Tetragonal TiMoCo3Ga3 from first principles

This crystal was built from TiMoCo3Al3 (P-4m2; itself made from TiMoAl6 by substitution) by replacing Al by Ga.

How was it computed?
VASP relaxed the cell in PBEsol, with PBE PAW potentials (Ti_sv, Co, Ga_d, Mo_sv), a 450 eV cutoff, Gaussian smearing of 0.1 eV. A copy was also relaxed with the machine-learned potential PET-OMat-S and r2SCAN (VASP).

Computing times, on virtual CPUs of a shared Intel Xeon server
Method | k-points | One run
PBEsol (VASP) | 10×10×5 | not given
TM (VASP) | 10×10×5 | not given
r2SCAN (VASP) | 10×10×5 | not given
PET-OMat-S | n/a | under 1 s on 1 CPU
PBEsol+DMFT (w2dynamics) | 12×12×6 | 13 min on 16 CPUs
One run is the wall time to compute the 8-atom cell from scratch, at fixed geometry with those k-points, plus any analysis of its bands, orbitals and charges, which differs between methods. DMFT's k-points and times are for primitive cells, which can have fewer atoms, and one run covers its bands and all the iterations of its loop.

The properties listed below are for a state with no moment on Co. The density of states is a broadened average over interpolated bands, and can be 20% or more from the value at the Fermi level itself.

Where are the atoms?
The crystal is tetragonal, P-4m2 (No. 115), with a = 3.570 Å, c = 7.971 Å. Its sites are Ga 1b (1/2, 1/2, 0), 2g (0, 1/2, 0.258); Ti 1c (1/2, 1/2, 1/2); Co 1d (0, 0, 1/2), 2g (1/2, 0, 0.266); Mo 1a (0, 0, 0).

What does the calculation predict?
Formation energy (eV/atom): PBEsol gives −0.221, PET-OMat-S gives −0.184, r2SCAN gives −0.103
Volume per atom (Å³): PBEsol gives 12.70, PET-OMat-S gives 13.23, r2SCAN gives 12.88
Bulk modulus (GPa): PET-OMat-S gives 163
Density of states at E_F (states/eV per atom): PBEsol gives 0.68, r2SCAN gives 0.61

It has no band gap in PBEsol, and the states at the Fermi level are mainly Co d and Mo d. Dynamical mean-field theory (PBEsol+DMFT in w2dynamics; U = 7.3 eV and J = 0.88 eV on Co d; U = 3.2 eV and J = 0.53 eV on Mo d; U = 3.7 eV and J = 0.57 eV on Ti d) describes the paramagnet at 600 K. Such results depend on U and J. The paramagnet is a Fermi liquid. It has a mass enhancement of 1.3 and no large unscreened d moment.

What is known of its stability?
At 0 K, PET-OMat-S finds no imaginary vibration in a supercell of 32 atoms.